TaAsP (P2/m)

This crystal was derived from TaAs2 (C2/m) by making a 1 + 1 superlattice of As and P (010) planes.

Method
PBE: plane-wave DFT (GPAW), gave the structure
PET-OMAD-S: machine-learned potential, relaxed for itself

Computing times, on virtual CPUs of a shared server
Method | k-points | One run
PBE (GPAW) | 8×4×3 | 4.4 min on 2 CPUs
r2SCAN (VASP) | 8×4×3 | not given
HSE06 (VASP) | 4×2×2 | not given
PET-OMAD-S | n/a | under 1 s on 1 CPU
One run is the wall time to compute the 12-atom cell from scratch, at fixed geometry with those k-points, plus any analysis of its bands, orbitals and charges, which differs between methods.

The formation energy's elemental references include orthorhombic P.

Properties
Method | Formation energy (eV/atom) | Volume per atom (Å³) | Bulk modulus (GPa)
PBE | −0.563 | 17.21 | n/a
PET-OMAD-S | −0.621 | 16.63 | 147

It has no band gap in PBE.

Stability
At 0 K, PET-OMAD-S finds no imaginary vibration in a supercell of 48 atoms.

Structure
The crystal is monoclinic (P2/m). Its primitive cell in POSCAR format:
TaAsP
1.0
0 0 -3.3578
2.8055 -7.1775 0
-8.5945 0.0589 0
P As Ta
4 4 4
Direct
0 0.3929 0.8662
0 0.6071 0.1338
0 0.3052 0.4062
0 0.6948 0.5938
0.5 0.8848 0.3603
0.5 0.1152 0.6397
0.5 0.7958 0.9039
0.5 0.2042 0.0961
0 0.9601 0.159
0.5 0.4617 0.6575
0 0.0399 0.841
0.5 0.5383 0.3425